Crystal record: CsKOs4O12 (I-4m2)

This crystal was built from CsRbOs4O12 (F-43m; itself made from RbOs2O6 by substitution) by replacing Rb by K.

How was it computed?
We optimised the atoms and lattice with plane-wave PBEsol, keeping the symmetry.

Computing times, on virtual CPUs of a shared Intel Xeon (Granite Rapids) server
Method | k-points | One run
PBEsol | 6×6×6 | 4 min on 1 CPU
r2SCAN | 6×6×6 | 1.8 min on 8 CPUs
One run is the wall time to compute the 18-atom cell from scratch, at fixed geometry with those k-points, plus any analysis of its bands, orbitals and charges, which differs between methods.

The density of states is a broadened average over interpolated bands, and can be 20% or more from the value at the Fermi level itself.

Where are the atoms?
data_CsKOs4O12
_symmetry_space_group_name_H-M 'I-4m2'
_symmetry_Int_Tables_number 119
_cell_length_a 7.132
_cell_length_b 7.132
_cell_length_c 10.124
_cell_angle_alpha 90
_cell_angle_beta 90
_cell_angle_gamma 90
loop_
_atom_site_label
_atom_site_fract_x
_atom_site_fract_y
_atom_site_fract_z
O1 0.3151 0.1849 0.25
O2 0.199 0.199 0
O3 0.5 0 0.0509
O4 0 0 0.175
K1 0 0 0.5
Cs1 0 0.5 0.25
Os1 0.2518 0 0.1229

What does the calculation predict?
Formation energy (eV/atom): PBEsol gives −1.292
Volume per atom (Å³): PBEsol gives 14.30
Density of states within 0.4 eV of E_F (states/eV per atom): PBEsol gives 0.53

It has no band gap in PBEsol, and the states at the Fermi level are mainly Os d and O p.

What is known of its stability?
The machine-learned potential SevenNet-0 relaxes the crystal into a higher symmetry, or very nearly so.